Relaxed structures: Ta5Nb4Pd

Films of Ta5Nb4Pd were cut with (110) or (101) faces. Each has the bulk's composition, and bare surfaces. Indices refer to the conventional cell of the ordered crystal (P4/mmm). On the cubic axes of the simpler crystal in which Nb and Pd aren't told apart, (110) is of the type {110} and (101) is of the type {510}. The in-plane lattice was held at the bulk's, and all atoms relaxed.

Ta5Nb4Pd (P4/mmm), relaxed in r2SCAN+SOC:
{"group": "P4/mmm", "cell": {"a": 3.301, "c": 16.235}, "sites": [["Nb", "2h", 0.5, 0.5, 0.1007], ["Nb", "2h", 0.5, 0.5, 0.305], ["Pd", "1d", 0.5, 0.5, 0.5], ["Ta", "1a", 0, 0, 0], ["Ta", "2g", 0, 0, 0.2054], ["Ta", "2g", 0, 0, 0.4013]]}

The (110) surface of Ta5Nb4Pd (P4/mmm), 9.3 Å film, relaxed in r2SCAN:
40
Lattice="16.2584 0 0 0 4.6644 0 0 0 19.9512" pbc="T T F"
Nb 4.917 0 6.477
Pd 8.129 0 6.539
Nb 11.341 0 6.477
Nb 1.613 0 6.579
Nb 14.646 0 6.579
Ta 0 2.332 6.62
Ta 3.388 2.332 6.611
Ta 6.512 2.332 6.637
Ta 9.746 2.332 6.637
Ta 12.87 2.332 6.611
Ta 6.545 0 8.724
Ta 9.713 0 8.724
Ta 0 0 8.821
Ta 3.351 0 8.797
Ta 12.908 0 8.797
Nb 1.665 2.332 8.802
Nb 4.982 2.332 8.827
Nb 11.276 2.332 8.827
Nb 14.593 2.332 8.802
Pd 8.129 2.332 9.004
Pd 8.129 0 10.948
Nb 1.665 0 11.15
Nb 4.982 0 11.125
Nb 11.276 0 11.125
Nb 14.593 0 11.15
Ta 0 2.332 11.13
Ta 3.351 2.332 11.154
Ta 6.545 2.332 11.227
Ta 9.713 2.332 11.227
Ta 12.908 2.332 11.154
Ta 0 0 13.332
Ta 3.388 0 13.34
Ta 6.512 0 13.314
Ta 9.746 0 13.314
Ta 12.87 0 13.34
Nb 1.613 2.332 13.372
Pd 8.129 2.332 13.412
Nb 14.646 2.332 13.372
Nb 4.917 2.332 13.474
Nb 11.341 2.332 13.474

The (110) surface of Ta5Nb4Pd (P4/mmm), 9.3 Å film, relaxed in PBEsol:
40
Lattice="16.1066 0 0 0 4.6342 0 0 0 19.9512" pbc="T T F"
Nb 4.869 0 6.507
Pd 8.053 0 6.541
Nb 11.238 0 6.507
Nb 1.6 0 6.602
Nb 14.507 0 6.602
Ta 0 2.317 6.633
Ta 3.346 2.317 6.629
Ta 6.459 2.317 6.642
Ta 9.647 2.317 6.642
Ta 12.761 2.317 6.629
Ta 6.488 0 8.732
Ta 9.619 0 8.732
Ta 0 0 8.828
Ta 3.319 0 8.808
Ta 12.787 0 8.808
Nb 1.646 2.317 8.811
Nb 4.935 2.317 8.832
Nb 11.172 2.317 8.832
Nb 14.461 2.317 8.811
Pd 8.053 2.317 9.001
Pd 8.053 0 10.95
Nb 1.646 0 11.141
Nb 4.935 0 11.119
Nb 11.172 0 11.119
Nb 14.461 0 11.141
Ta 0 2.317 11.123
Ta 3.319 2.317 11.144
Ta 12.787 2.317 11.144
Ta 6.488 2.317 11.219
Ta 9.619 2.317 11.219
Ta 0 0 13.318
Ta 3.346 0 13.323
Ta 6.459 0 13.309
Ta 9.647 0 13.309
Ta 12.761 0 13.323
Nb 1.6 2.317 13.349
Nb 14.507 2.317 13.349
Nb 4.869 2.317 13.444
Pd 8.053 2.317 13.411
Nb 11.238 2.317 13.444

The (110) surface of Ta5Nb4Pd (P4/mmm), 9.3 Å film, relaxed in r2SCAN+SOC:
40
Lattice="16.2328 0 0 0 4.6682 0 0 0 19.9512" pbc="T T F"
Nb 4.908 0 6.473
Pd 8.116 0 6.543
Nb 11.324 0 6.473
Nb 1.61 0 6.575
Nb 14.623 0 6.575
Ta 0 2.334 6.619
Ta 3.379 2.334 6.611
Ta 6.504 2.334 6.636
Ta 9.729 2.334 6.636
Ta 12.854 2.334 6.611
Ta 6.533 0 8.726
Ta 9.7 0 8.726
Ta 0 0 8.821
Ta 3.344 0 8.797
Ta 12.888 0 8.797
Nb 1.662 2.334 8.803
Nb 4.973 2.334 8.827
Nb 11.259 2.334 8.827
Nb 14.571 2.334 8.803
Pd 8.116 2.334 9.003
Pd 8.116 0 10.948
Nb 1.662 0 11.148
Nb 4.973 0 11.125
Nb 11.259 0 11.125
Nb 14.571 0 11.148
Ta 0 2.334 11.131
Ta 3.344 2.334 11.154
Ta 6.533 2.334 11.226
Ta 9.7 2.334 11.226
Ta 12.888 2.334 11.154
Ta 0 0 13.333
Ta 3.379 0 13.34
Ta 6.504 0 13.316
Ta 9.729 0 13.316
Ta 12.854 0 13.34
Nb 1.61 2.334 13.377
Pd 8.116 2.334 13.408
Nb 14.623 2.334 13.377
Nb 4.908 2.334 13.478
Nb 11.324 2.334 13.478

The (101) surface of Ta5Nb4Pd (P4/mmm), 12.8 Å film, relaxed in r2SCAN:
40
Lattice="16.5895 0 0 0 3.2982 0 0 0 25.2116" pbc="T T F"
Nb 1.44 1.649 6.67
Ta 9.649 0 6.8
Ta 12.823 0 7.296
Nb 4.676 1.649 7.254
Ta 16.097 0 7.728
Pd 7.656 1.649 7.736
Ta 2.645 0 8.442
Nb 10.839 1.649 8.424
Nb 14.088 1.649 9.004
Ta 5.742 0 9.066
Ta 8.818 0 9.682
Nb 0.699 1.649 9.684
Ta 12.076 0 10.32
Nb 3.88 1.649 10.376
Ta 15.308 0 10.98
Pd 6.941 1.649 11.071
Nb 10.094 1.649 11.597
Ta 1.964 0 11.711
Ta 5.056 0 12.344
Nb 13.348 1.649 12.299
Ta 8.238 0 12.868
Nb 16.534 1.649 12.913
Ta 11.329 0 13.501
Nb 3.2 1.649 13.614
Pd 6.353 1.649 14.141
Ta 14.575 0 14.232
Nb 9.413 1.649 14.836
Ta 1.218 0 14.891
Ta 4.476 0 15.53
Nb 12.594 1.649 15.528
Ta 7.551 0 16.145
Nb 15.794 1.649 16.208
Ta 10.648 0 16.77
Nb 2.454 1.649 16.787
Ta 13.786 0 17.484
Pd 5.638 1.649 17.475
Ta 0.47 0 17.916
Nb 8.617 1.649 17.958
Ta 3.644 0 18.411
Nb 11.853 1.649 18.541

The (101) surface of Ta5Nb4Pd (P4/mmm), 12.8 Å film, relaxed in PBEsol:
40
Lattice="16.4366 0 0 0 3.2769 0 0 0 25.2116" pbc="T T F"
Nb 1.404 1.638 6.714
Ta 9.582 0 6.816
Ta 12.699 0 7.338
Nb 4.611 1.638 7.276
Pd 7.594 1.638 7.74
Ta 15.937 0 7.773
Ta 2.626 0 8.472
Nb 10.745 1.638 8.463
Nb 13.963 1.638 9.048
Ta 5.705 0 9.063
Ta 8.743 0 9.684
Nb 0.699 1.638 9.709
Ta 11.956 0 10.353
Nb 3.862 1.638 10.381
Ta 15.176 0 11.003
Pd 6.887 1.638 11.03
Nb 9.988 1.638 11.616
Ta 1.96 0 11.714
Ta 5.031 0 12.346
Nb 13.218 1.638 12.305
Ta 8.14 0 12.866
Nb 16.389 1.638 12.907
Ta 11.21 0 13.498
Nb 3.183 1.638 13.596
Ta 14.431 0 14.208
Pd 6.284 1.638 14.182
Nb 9.309 1.638 14.83
Ta 1.215 0 14.859
Ta 4.428 0 15.528
Nb 12.472 1.638 15.503
Ta 7.465 0 16.149
Nb 15.644 1.638 16.163
Ta 10.545 0 16.74
Nb 2.425 1.638 16.749
Ta 13.67 0 17.439
Pd 5.577 1.638 17.472
Ta 0.472 0 17.874
Nb 8.56 1.638 17.935
Ta 3.589 0 18.396
Nb 11.767 1.638 18.498

The (101) surface of Ta5Nb4Pd (P4/mmm), 12.8 Å film, relaxed in r2SCAN+SOC:
40
Lattice="16.565 0 0 0 3.3009 0 0 0 25.2116" pbc="T T F"
Nb 1.44 1.65 6.67
Ta 9.623 0 6.795
Ta 12.791 0 7.29
Nb 4.668 1.65 7.253
Ta 16.071 0 7.73
Pd 7.633 1.65 7.735
Ta 2.64 0 8.443
Nb 10.816 1.65 8.421
Nb 14.065 1.65 9
Ta 5.733 0 9.075
Ta 8.798 0 9.68
Nb 0.694 1.65 9.684
Ta 12.055 0 10.314
Nb 3.871 1.65 10.378
Ta 15.282 0 10.978
Pd 6.926 1.65 11.08
Nb 10.08 1.65 11.595
Ta 1.957 0 11.711
Ta 5.047 0 12.345
Nb 13.33 1.65 12.295
Ta 8.227 0 12.866
Nb 16.509 1.65 12.916
Ta 11.317 0 13.501
Nb 3.194 1.65 13.617
Pd 6.347 1.65 14.132
Ta 14.557 0 14.234
Nb 9.403 1.65 14.833
Ta 1.218 0 14.898
Ta 4.476 0 15.532
Nb 12.58 1.65 15.528
Ta 7.541 0 16.137
Nb 15.773 1.65 16.212
Ta 10.633 0 16.768
Nb 2.458 1.65 16.791
Ta 13.768 0 17.481
Pd 5.641 1.65 17.477
Ta 0.482 0 17.921
Nb 8.606 1.65 17.958
Ta 3.651 0 18.416
Nb 11.834 1.65 18.542
